Computed properties of K4AgAuAs2 (C2/m)

This crystal was modelled from K4AgAuSb2 (C2/m; itself made from K2AuSb by substitution) by replacing Sb by As.

The geometry is from PBEsol (VASP, 450 eV cutoff) under symmetry constraints. Single-point runs followed with mBJ (VASP). Values from the machine-learned potential PET-MAD-S 1.6 follow a separate relaxation.

Computing times, on virtual CPUs of a shared server
Method | k-points | One run
PBEsol (VASP) | 4×4×4 | 2.9 min on 1 CPU
mBJ (VASP) | 4×4×4 | 7.2 min on 1 CPU
PET-MAD-S 1.6 | n/a | under 1 s on 1 CPU
One run is the wall time to compute the 8-atom cell from scratch, at fixed geometry with those k-points, plus any analysis of its bands, orbitals and charges, which differs between methods.

Monoclinic, C2/m (No. 12), with a = 7.709 Å, b = 9.929 Å, c = 6.022 Å, β = 90.5°
K 8j (0.147, 0.328, 0.247)
Ag 2c (0, 0, 1/2)
As 4i (0.260, 0, 0.250)
Au 2a (0, 0, 0)

Property | Method and value
Band gap (eV) | PBEsol gives 1.03, mBJ gives 1.88
Formation energy (eV/atom) | PBEsol gives −0.431, PET-MAD-S 1.6 gives −0.575
Volume per atom (Å³) | PBEsol gives 28.81, PET-MAD-S 1.6 gives 29.53
Bulk modulus (GPa) | PBEsol gives 23, PET-MAD-S 1.6 gives 24
Harmonic-mean electron mass (m_e) | PBEsol gives 0.309, mBJ gives 0.449
Harmonic-mean hole mass (m_e) | PBEsol gives 1.57
Shear modulus (GPa) | PBEsol gives 12, PET-MAD-S 1.6 gives 11

In PBEsol the gap is indirect; the valence edge is mainly As p; the conduction edge is mainly Au p and Ag p.

At 0 K, PBEsol finds no imaginary vibration at the zone centre.